Relaxed structures: PtAl

Films of PtAl with (110) faces were cut to different thicknesses. Each has the bulk's composition, and bare surfaces. The in-plane lattice was held at the bulk's, and all atoms relaxed.

The (110) surface of PtAl (P213), 3.4 Å film, relaxed in PBEsol (VASP):
8
Lattice="4.8683 0 0 0 6.8848 0 0 0 16.0179" pbc="T T F"
Al 3.152 5.362 6.549
Pt 0.699 5.883 7.109
Al 4.168 1.161 7.552
Pt 4.152 3.539 7.937
Pt 1.718 1.624 8.081
Al 1.733 4.002 8.466
Pt 3.133 6.165 8.909
Al 0.718 6.686 9.469

The (110) surface of PtAl (P213), 6.9 Å film, relaxed in PBEsol (VASP):
16
Lattice="4.8683 0 0 0 6.8848 0 0 0 19.4603" pbc="T T F"
Al 3.065 5.397 6.688
Al 4.237 1.154 7.16
Pt 0.638 5.876 7.286
Pt 1.835 1.56 7.776
Pt 4.093 3.481 8.039
Al 1.665 3.989 8.645
Pt 3.164 6.154 9.084
Al 0.774 6.845 9.593
Al 3.208 1.761 9.867
Pt 0.73 2.452 10.377
Al 4.099 4.617 10.816
Pt 1.659 5.125 11.422
Pt 4.269 0.161 11.684
Pt 3.073 2.73 12.174
Al 1.803 0.567 12.3
Al 0.631 3.209 12.772

The (110) surface of PtAl (P213), 10.3 Å film, relaxed in PBEsol (VASP):
24
Lattice="4.8683 0 0 0 6.8848 0 0 0 22.9027" pbc="T T F"
Al 3.103 5.268 6.686
Al 4.173 1.108 7.22
Pt 0.683 5.86 7.249
Pt 1.763 1.632 7.832
Pt 4.137 3.443 8.115
Al 1.668 4.01 8.742
Pt 3.186 6.218 9.026
Al 0.762 0.021 9.55
Al 3.181 1.77 9.922
Pt 0.734 2.391 10.612
Al 4.133 4.504 10.588
Pt 1.688 5.139 11.202
Pt 4.122 0.024 11.7
Al 1.699 0.66 12.315
Pt 3.168 2.772 12.291
Al 0.747 3.393 12.98
Al 3.196 5.143 13.352
Pt 0.752 5.831 13.877
Al 4.102 1.154 14.161
Pt 1.703 1.72 14.787
Pt 4.197 3.532 15.071
Al 1.739 4.056 15.683
Pt 3.117 6.189 15.654
Al 0.669 6.781 16.216
